Computed properties of MgZnAl (Cmcm)

MgZnAl was modelled from MgCuAl (Cmcm) by replacing Cu by Zn.

Our DFT code relaxed the cell in r2SCAN, with our DFT code's soft PAW datasets, plane waves to 500 eV, Gaussian smearing of 0.1 eV. A copy was also relaxed with PBEsol (our DFT code).

Computing times, on virtual CPUs of a shared AMD EPYC server
Method | k-points | One run
r2SCAN (our DFT code) | 10×10×7 | 52 s on 1 CPU
PBEsol (our DFT code) | 10×10×7 | 29 s on 1 CPU
r2SCAN+D3(BJ) (GPAW) | 10×10×7 | not given
HSE06 (our DFT code) | 8×8×6 | 44 s on 4 CPUs
One run is the wall time to compute the 6-atom cell from scratch, at fixed geometry with those k-points, plus any analysis of its bands, orbitals and charges, which differs between methods.

The plasma energy is the unscreened one, from the bands' slopes on the Fermi surface, which was sampled on a fine grid of its own, and not on the k-mesh. It is not the plasmon's energy, which is shifted by transitions between bands. Among metals that have been measured, Drude fits to optical data mostly come within 10% of such values for simple and noble metals. They are up to about 40% lower for transition metals and their compounds, and lower still for strongly correlated ones. The mean over directions is a root mean square. The resistivity is only the part that phonons cause in a perfect, ordered crystal, by the Boltzmann equation with harmonic phonons and no thermal expansion. In tests, half of 74 compounds measured 1.1 to 2 times r2SCAN's value, or 1.2 to 2.1 times PBEsol's, in part from their defects. A quarter measured more, carbides often several times as much, and a few about a third less than was computed. The mean over directions is the inverse of the mean conductivity, and is near a polycrystal's value.

Orthorhombic, Cmcm (No. 63), with a = 4.102 Å, b = 9.675 Å, c = 5.388 Å
Mg 4c (0, 0.706, 1/4)
Al 4a (0, 0, 0)
Zn 4c (0, 0.405, 1/4)

At 0 K, r2SCAN finds no imaginary vibration in a supercell of 192 atoms.

Property | Method and value
Formation energy (eV/atom) | r2SCAN gives −0.016, PBEsol gives −0.016
Volume per atom (Å³) | r2SCAN gives 17.82, PBEsol gives 17.78
Resistivity from phonons at 300 K (mean over directions), in μΩ cm | r2SCAN gives 9.1, PBEsol gives 8.5
Drude plasma energy (mean over directions), in eV | r2SCAN gives 7.75, PBEsol gives 7.91

It has no band gap in r2SCAN. It has none in HSE06 either. GAM in the program VASP has no result, as it relaxes the crystal to another structure.